Relaxed structures: AcRhH6

Biaxial strain was applied to AcRhH6 in the (0001) plane. Positive strain is tensile. Indices refer to the conventional cell of the ordered crystal (R-3m). The atoms and the rest of the lattice relaxed, so that the only stress is the imposed one.

AcRhH6 (R-3m), relaxed in PBEsol+SOC (VASP):
{"group": "R-3m", "cell": {"a": 4.745, "c": 11.81}, "sites": [["Ac", "3a", 0, 0, 0], ["H", "18h", 0.0072, 0.5036, 0.9073], ["Rh", "3b", 0, 0, 0.5]]}

AcRhH6 (R-3m), relaxed in r2SCAN+D3(BJ)-ATM+SOC (our DFT code):
{"group": "R-3m", "cell": {"a": 4.783, "c": 12.076}, "sites": [["Ac", "3a", 0, 0, 0], ["H", "18h", 0.0004, 0.5002, 0.093], ["Rh", "3b", 0, 0, 0.5]]}

AcRhH6 (R-3m), relaxed in sX-LDA (VASP):
{"group": "R-3m", "cell": {"a": 4.724, "c": 11.899}, "sites": [["Ac", "3a", 0, 0, 0], ["H", "18h", 0.0022, 0.5011, 0.9073], ["Rh", "3b", 0, 0, 0.5]]}

AcRhH6 (R-3m), -1% biaxial strain in the (0001) plane, relaxed in HSE06 (our DFT code):
{"group": "R-3m", "cell": {"a": 4.74, "c": 12.172}, "sites": [["Ac", "3a", 0, 0, 0], ["H", "18h", 0.0017, 0.5009, 0.9065], ["Rh", "3b", 0, 0, 0.5]]}

AcRhH6 (R-3m), -1% biaxial strain in the (0001) plane, relaxed in PBEsol (our DFT code):
{"group": "R-3m", "cell": {"a": 4.705, "c": 11.913}, "sites": [["Ac", "3a", 0, 0, 0], ["H", "18h", 0.0097, 0.5048, 0.9067], ["Rh", "3b", 0, 0, 0.5]]}

AcRhH6 (R-3m), -1% biaxial strain in the (0001) plane, relaxed in r2SCAN (our DFT code):
{"group": "R-3m", "cell": {"a": 4.757, "c": 12.23}, "sites": [["Ac", "3a", 0, 0, 0], ["H", "18h", 0.0006, 0.5003, 0.9064], ["Rh", "3b", 0, 0, 0.5]]}

AcRhH6 (R-3m), -1% biaxial strain in the (0001) plane, relaxed in PBEsol+SOC (VASP):
{"group": "R-3m", "cell": {"a": 4.698, "c": 11.903}, "sites": [["Ac", "3a", 0, 0, 0], ["H", "18h", 0.0103, 0.5052, 0.9067], ["Rh", "3b", 0, 0, 0.5]]}

AcRhH6 (R-3m), -1% biaxial strain in the (0001) plane, relaxed in r2SCAN+D3(BJ)-ATM+SOC (our DFT code):
{"group": "R-3m", "cell": {"a": 4.735, "c": 12.166}, "sites": [["Ac", "3a", 0, 0, 0], ["H", "18h", 0.0024, 0.5012, 0.9065], ["Rh", "3b", 0, 0, 0.5]]}

AcRhH6 (R-3m), -1% biaxial strain in the (0001) plane, relaxed in sX-LDA (VASP):
{"group": "R-3m", "cell": {"a": 4.677, "c": 11.993}, "sites": [["Ac", "3a", 0, 0, 0], ["H", "18h", 0.005, 0.5025, 0.9068], ["Rh", "3b", 0, 0, 0.5]]}

AcRhH6 (R-3m), -2% biaxial strain in the (0001) plane, relaxed in HSE06 (our DFT code):
{"group": "R-3m", "cell": {"a": 4.692, "c": 12.264}, "sites": [["Ac", "3a", 0, 0, 0], ["H", "18h", 0.0045, 0.5023, 0.9061], ["Rh", "3b", 0, 0, 0.5]]}

AcRhH6 (R-3m), -2% biaxial strain in the (0001) plane, relaxed in PBEsol (our DFT code):
{"group": "R-3m", "cell": {"a": 4.657, "c": 12.011}, "sites": [["Ac", "3a", 0, 0, 0], ["H", "18h", 0.013, 0.5065, 0.9059], ["Rh", "3b", 0, 0, 0.5]]}

AcRhH6 (R-3m), -2% biaxial strain in the (0001) plane, relaxed in r2SCAN (our DFT code):
{"group": "R-3m", "cell": {"a": 4.708, "c": 12.324}, "sites": [["Ac", "3a", 0, 0, 0], ["H", "18h", 0.0034, 0.5017, 0.906], ["Rh", "3b", 0, 0, 0.5]]}

AcRhH6 (R-3m), -2% biaxial strain in the (0001) plane, relaxed in PBEsol+SOC (VASP):
{"group": "R-3m", "cell": {"a": 4.651, "c": 12.003}, "sites": [["Ac", "3a", 0, 0, 0], ["H", "18h", 0.0134, 0.5067, 0.9061], ["Rh", "3b", 0, 0, 0.5]]}

AcRhH6 (R-3m), -2% biaxial strain in the (0001) plane, relaxed in r2SCAN+D3(BJ)-ATM+SOC (our DFT code):
{"group": "R-3m", "cell": {"a": 4.687, "c": 12.262}, "sites": [["Ac", "3a", 0, 0, 0], ["H", "18h", 0.0052, 0.5026, 0.9061], ["Rh", "3b", 0, 0, 0.5]]}

AcRhH6 (R-3m), -2% biaxial strain in the (0001) plane, relaxed in sX-LDA (VASP):
{"group": "R-3m", "cell": {"a": 4.63, "c": 12.093}, "sites": [["Ac", "3a", 0, 0, 0], ["H", "18h", 0.0078, 0.5039, 0.9063], ["Rh", "3b", 0, 0, 0.5]]}

AcRhH6 (R-3m), -3% biaxial strain in the (0001) plane, relaxed in HSE06 (our DFT code):
{"group": "R-3m", "cell": {"a": 4.644, "c": 12.362}, "sites": [["Ac", "3a", 0, 0, 0], ["H", "18h", 0.0073, 0.5037, 0.9056], ["Rh", "3b", 0, 0, 0.5]]}

AcRhH6 (R-3m), -3% biaxial strain in the (0001) plane, relaxed in PBEsol (our DFT code):
{"group": "R-3m", "cell": {"a": 4.61, "c": 12.118}, "sites": [["Ac", "3a", 0, 0, 0], ["H", "18h", 0.016, 0.508, 0.9054], ["Rh", "3b", 0, 0, 0.5]]}

AcRhH6 (R-3m), -3% biaxial strain in the (0001) plane, relaxed in r2SCAN (our DFT code):
{"group": "R-3m", "cell": {"a": 4.66, "c": 12.424}, "sites": [["Ac", "3a", 0, 0, 0], ["H", "18h", 0.0062, 0.5031, 0.9056], ["Rh", "3b", 0, 0, 0.5]]}

AcRhH6 (R-3m), -3% biaxial strain in the (0001) plane, relaxed in PBEsol+SOC (VASP):
{"group": "R-3m", "cell": {"a": 4.603, "c": 12.11}, "sites": [["Ac", "3a", 0, 0, 0], ["H", "18h", 0.0166, 0.5083, 0.9055], ["Rh", "3b", 0, 0, 0.5]]}

AcRhH6 (R-3m), -3% biaxial strain in the (0001) plane, relaxed in r2SCAN+D3(BJ)-ATM+SOC (our DFT code):
{"group": "R-3m", "cell": {"a": 4.639, "c": 12.363}, "sites": [["Ac", "3a", 0, 0, 0], ["H", "18h", 0.0079, 0.504, 0.9056], ["Rh", "3b", 0, 0, 0.5]]}

AcRhH6 (R-3m), -3% biaxial strain in the (0001) plane, relaxed in sX-LDA (VASP):
{"group": "R-3m", "cell": {"a": 4.582, "c": 12.201}, "sites": [["Ac", "3a", 0, 0, 0], ["H", "18h", 0.0105, 0.5053, 0.9059], ["Rh", "3b", 0, 0, 0.5]]}

AcRhH6 (R-3m), -3% biaxial strain in the (0001) plane, other dimensions held, relaxed in HSE06 (our DFT code):
{"group": "R-3m", "cell": {"a": 4.644, "c": 12.085}, "sites": [["Ac", "3a", 0, 0, 0], ["H", "18h", 0.0092, 0.5046, 0.906], ["Rh", "3b", 0, 0, 0.5]]}

AcRhH6 (R-3m), -3% biaxial strain in the (0001) plane, other dimensions held, relaxed in PBEsol (our DFT code):
{"group": "R-3m", "cell": {"a": 4.61, "c": 11.82}, "sites": [["Ac", "3a", 0, 0, 0], ["H", "18h", 0.0182, 0.5091, 0.9058], ["Rh", "3b", 0, 0, 0.5]]}

AcRhH6 (R-3m), -3% biaxial strain in the (0001) plane, other dimensions held, relaxed in r2SCAN (our DFT code):
{"group": "R-3m", "cell": {"a": 4.66, "c": 12.14}, "sites": [["Ac", "3a", 0, 0, 0], ["H", "18h", 0.0081, 0.504, 0.906], ["Rh", "3b", 0, 0, 0.5]]}

AcRhH6 (R-3m), -3% biaxial strain in the (0001) plane, other dimensions held, relaxed in PBEsol+SOC (VASP):
{"group": "R-3m", "cell": {"a": 4.603, "c": 11.808}, "sites": [["Ac", "3a", 0, 0, 0], ["H", "18h", 0.0189, 0.5095, 0.9059], ["Rh", "3b", 0, 0, 0.5]]}

AcRhH6 (R-3m), -3% biaxial strain in the (0001) plane, other dimensions held, relaxed in r2SCAN+D3(BJ)-ATM+SOC (our DFT code):
{"group": "R-3m", "cell": {"a": 4.639, "c": 12.076}, "sites": [["Ac", "3a", 0, 0, 0], ["H", "18h", 0.0098, 0.5049, 0.9061], ["Rh", "3b", 0, 0, 0.5]]}

AcRhH6 (R-3m), -3% biaxial strain in the (0001) plane, other dimensions held, relaxed in sX-LDA (VASP):
{"group": "R-3m", "cell": {"a": 4.582, "c": 11.9}, "sites": [["Ac", "3a", 0, 0, 0], ["H", "18h", 0.0127, 0.5064, 0.9063], ["Rh", "3b", 0, 0, 0.5]]}
